Relaxed structures: MnFeCl4

Sheets with different numbers of (100) layers were taken from layered MnFeCl4, stacked as in the bulk. Indices refer to the conventional cell of the ordered crystal (C2/m). On the hexagonal axes of the simpler crystal in which Mn and Fe aren't told apart, (100) is of the type {0001}. Each sheet stands free in vacuum, and its atoms and in-plane lattice relaxed.

A sheet of MnFeCl4 (C2/m), 1 layer, spin-polarized, relaxed in rVV10:
6
Lattice="6.3281 0 0 0 3.6133 0 0 0 15.8048" pbc="T T F"
Cl 2.144 0 6.504
Cl 5.239 1.807 6.494
Mn 0 0 7.902
Fe 3.164 1.807 7.902
Cl 4.184 0 9.301
Cl 1.089 1.807 9.311

A sheet of MnFeCl4 (C2/m), 2 layers, spin-polarized, relaxed in rVV10:
12
Lattice="6.3314 0 0 0 3.6149 0 0 0 21.5843" pbc="T T F"
Cl 2.142 0 6.491
Cl 5.241 1.807 6.482
Mn 6.329 0 7.891
Fe 3.163 1.807 7.887
Cl 4.183 0 9.282
Cl 1.088 1.807 9.294
Cl 6.278 0 12.29
Cl 3.184 1.807 12.303
Fe 4.203 0 13.697
Mn 1.038 1.807 13.694
Cl 2.126 0 15.102
Cl 5.225 1.807 15.094
